Relaxed structures: YNbSi4

One point defect at a time was put into YNbSi4: Y vacancy; Nb vacancy; C interstitial. The perfect cell has 30 atoms. Its lattice was held, and the atoms relaxed.

YNbSi4 (Amm2), relaxed in PBEsol (GPAW):
{"group": "Amm2", "cell": {"a": 3.646, "b": 3.643, "c": 15.167}, "sites": [["Nb", "2a", 0, 0, 0.8956], ["Si", "2a", 0, 0, 0.2608], ["Si", "2a", 0, 0, 0.5363], ["Si", "2b", 0.5, 0, 0.4368], ["Si", "2b", 0.5, 0, 0.7619], ["Y", "2b", 0.5, 0, 0.1086]]}

A neutral Y vacancy in YNbSi4 (Amm2), 30-atom cell, relaxed in PBEsol (GPAW):
29
Lattice="3.6463 7.2859 0 7.2926 -3.6429 0 -3.6463 1.8215 -7.5833" pbc="T T T"
Si 0 0 -6.773
Si -0.035 3.645 -6.677
Si 3.682 3.641 -6.677
Si 3.648 -0.029 -6.608
Si -0.001 7.314 -6.608
Nb -1.789 1.808 -5.955
Nb 1.811 1.82 -5.976
Nb 5.469 1.821 -5.988
Nb 1.835 5.466 -5.976
Nb 5.435 5.477 -5.955
Si 3.646 -1.821 -3.958
Si 3.643 1.808 -3.956
Si 7.296 1.835 -3.956
Si 1.823 3.643 -3.959
Si 1.785 0 -3.873
Si 5.492 0.008 -3.943
Si 0.014 1.796 -3.916
Si 5.447 3.635 -3.943
Si 3.632 5.49 -3.916
Si 1.861 7.286 -3.873
Y 3.73 -0.036 -1.643
Y 7.339 0.019 -1.602
Y 3.6 3.624 -1.602
Y 7.209 3.679 -1.643
Si 5.605 -2.015 -0.655
Si 5.334 5.658 -0.655
Si 1.718 1.621 -0.636
Si 9.221 2.022 -0.636
Si 5.469 1.821 -0.539

A neutral Nb vacancy in YNbSi4 (Amm2), 30-atom cell, relaxed in PBEsol (GPAW):
29
Lattice="3.6463 7.2859 0 7.2926 -3.6429 0 -3.6463 1.8215 -7.5833" pbc="T T T"
Si 3.646 0 -6.697
Si 0.063 3.761 -6.5
Si 3.579 3.775 -6.543
Si 0.068 7.154 -6.543
Si 3.583 7.167 -6.5
Nb -1.825 1.845 -6.013
Nb 1.825 1.798 -6.013
Nb 5.447 1.818 -6.024
Nb 5.492 5.468 -6.024
Si 7.321 1.819 -4.083
Si 3.618 5.466 -4.083
Si 3.664 -1.812 -3.981
Si 1.833 -0.021 -3.969
Si 5.46 0.021 -3.969
Si 0 1.821 -3.985
Si 3.629 1.812 -3.981
Si 5.469 3.643 -3.966
Si 1.808 3.656 -4.046
Si 1.838 7.273 -4.046
Y 7.309 3.626 -1.681
Y 3.63 3.66 -1.681
Y 3.646 0 -1.631
Y 7.299 0.006 -1.649
Y 3.639 7.279 -1.649
Si 5.419 -1.825 -0.521
Si 1.874 1.825 -0.521
Si 9.116 1.821 -0.476
Si 5.456 1.87 -0.488
Si 5.483 5.415 -0.488

A neutral C interstitial in YNbSi4 (Amm2), 30-atom cell, relaxed in PBEsol (GPAW):
31
Lattice="3.6463 7.2859 0 7.2926 -3.6429 0 -3.6463 1.8215 -7.5833" pbc="T T T"
Si 3.646 0 -6.652
Si 0.01 3.648 -6.675
Si 3.637 7.281 -6.675
Si 3.597 3.633 -6.532
Si 0.049 7.296 -6.532
Nb 1.805 1.792 -6.038
Nb 5.454 1.793 -6.024
Nb -1.805 1.851 -6.038
Nb 1.823 5.464 -5.994
Nb 5.485 5.493 -6.024
Si 3.653 -1.811 -3.993
Si 1.825 -0.004 -3.975
Si 5.468 0.004 -3.975
Si 0 1.821 -3.994
Si 3.64 1.811 -3.993
Si 7.287 1.826 -4.031
Si 1.818 3.647 -4.018
Si 5.469 3.643 -3.958
Si 3.652 5.46 -4.031
Si 1.828 7.282 -4.018
C 1.823 5.464 -2.134
Y 3.646 0 -1.668
Y 7.35 0.055 -1.706
Y 7.352 3.599 -1.712
Y 3.587 3.687 -1.712
Y 3.589 7.231 -1.706
Si 5.479 -1.82 -0.591
Si 1.814 1.82 -0.591
Si 5.493 1.833 -0.578
Si 5.446 5.453 -0.578
Si 9.116 1.821 -0.337
